Na2GaI3 (C2/m)

Na2GaI3 was derived from Na2GaI3 (Immm) by rearranging the Na and Ga atoms into a pattern of space group C2/m.

The geometry is from HSE06 (VASP, 450 eV cutoff) under symmetry constraints. Values from r2SCAN (VASP) and the machine-learned potential MACE-MPA-0 follow a separate relaxation.

Computing times, on virtual CPUs of a shared Intel Xeon server
Method | k-points | One run
HSE06 (VASP) | 2×2×2 | 4.5 min on 6 CPUs
r2SCAN (VASP) | 4×3×4 | 3.1 min on 4 CPUs
SCAN (VASP) | 4×3×4 | 8 min on 2 CPUs
mTASK (VASP) | 4×3×4 | 8.8 min on 2 CPUs
M05-2X (VASP) | 2×2×2 | 4.5 min on 6 CPUs
MACE-MPA-0 | n/a | under 1 s on 1 CPU
One run is the wall time to compute the 12-atom cell from scratch, at fixed geometry with those k-points, plus any analysis of its bands, orbitals and charges, which differs between methods. Semilocal runs correct the energies, forces and stresses of HSE06 (VASP) for a coarse k-mesh, and a single run's time leaves them out.

Spin-orbit coupling is left out of the properties listed below, though the crystal holds I. The formation energy's elemental references include the I2 molecule. The HSE06 k-mesh is coarse, which can put its gap about 0.05 eV off.

The crystal is monoclinic, C2/m (No. 12), with a = 8.026 Å, b = 13.899 Å, c = 8.037 Å, β = 109.5°. Its sites are Na 2c (0, 0, 1/2), 2b (0, 1/2, 0), 4g (0, 0.1684, 0); Ga 4h (0, 0.3339, 1/2); I 8j (0.250, 0.3359, 0.244), 4i (0.243, 0, 0.246). Na has 6 I at 3.23 to 3.29 Å; Ga has 6 I at 3.31 to 3.33 Å.

At 0 K, MACE-MPA-0 finds no imaginary vibration at the zone centre.

Property | HSE06 | r2SCAN | MACE-MPA-0
Band gap (eV) | 3.66 | 3.30 | n/a
Formation energy (eV/atom) | −1.112 | −1.200 | −1.094
Volume per atom (Å³) | 35.22 | 34.56 | 35.83
Bulk modulus (GPa) | n/a | n/a | 16
Harmonic-mean electron mass (m_e) | n/a | 0.501 | n/a

In HSE06 the gap is nearly direct in this ordered cell; the conduction edge is mainly Ga p and I s. M05-2X typically makes a semiconductor's gap 2.1 eV too wide. The hybrid M05-2X in the program VASP disagrees on the band gap, giving 5.88 eV. mTASK in the program VASP disagrees on the band gap, giving 4.75 eV.